Relaxed structures: InSb2Te

Biaxial strain was applied to InSb2Te in the (010) plane. Positive strain is tensile. Indices refer to the conventional cell of the ordered crystal (P-1). The atoms and the rest of the lattice relaxed, so that the only stress is the imposed one.

InSb2Te (P-1), relaxed in PBEsol:
{"group": "P-1", "cell": {"a": 4.29, "b": 6.905, "c": 9.007, "alpha": 111.11, "beta": 90.13, "gamma": 107.57}, "sites": [["In", "2i", 0.3749, 0.2536, 0.1616], ["Sb", "2i", 0.1271, 0.7483, 0.5645], ["Sb", "2i", 0.3749, 0.2556, 0.6559], ["Te", "2i", 0.1386, 0.7742, 0.0709]]}

InSb2Te (P-1), -0.5% biaxial strain in the (010) plane, relaxed in PBEsol:
{"group": "P-1", "cell": {"a": 4.268, "b": 6.894, "c": 8.96, "alpha": 110.73, "beta": 90.14, "gamma": 107.47}, "sites": [["In", "2i", 0.3751, 0.254, 0.1638], ["Sb", "2i", 0.1268, 0.748, 0.5646], ["Sb", "2i", 0.3747, 0.2546, 0.6576], ["Te", "2i", 0.1386, 0.7744, 0.0708]]}

InSb2Te (P-1), -1% biaxial strain in the (010) plane, relaxed in PBEsol:
{"group": "P-1", "cell": {"a": 4.246, "b": 6.885, "c": 8.914, "alpha": 110.38, "beta": 90.14, "gamma": 107.38}, "sites": [["In", "2i", 0.3754, 0.2544, 0.1659], ["Sb", "2i", 0.1265, 0.7478, 0.5648], ["Sb", "2i", 0.3745, 0.2537, 0.6592], ["Te", "2i", 0.1388, 0.7746, 0.0707]]}

InSb2Te (P-1), -1.5% biaxial strain in the (010) plane, relaxed in PBEsol:
{"group": "P-1", "cell": {"a": 4.225, "b": 6.859, "c": 8.87, "alpha": 109.67, "beta": 90.13, "gamma": 107.04}, "sites": [["In", "2i", 0.3761, 0.2554, 0.1684], ["Sb", "2i", 0.1265, 0.7481, 0.565], ["Sb", "2i", 0.3741, 0.2517, 0.661], ["Te", "2i", 0.1391, 0.7755, 0.0707]]}

InSb2Te (P-1), -1.5% biaxial strain in the (010) plane, other dimensions held, relaxed in PBEsol:
{"group": "P-1", "cell": {"a": 4.225, "b": 6.881, "c": 8.87, "alpha": 110.81, "beta": 90.14, "gamma": 107.35}, "sites": [["In", "2i", 0.3753, 0.2545, 0.1673], ["Sb", "2i", 0.1267, 0.7482, 0.5653], ["Sb", "2i", 0.3744, 0.2538, 0.6602], ["Te", "2i", 0.1385, 0.7743, 0.0704]]}
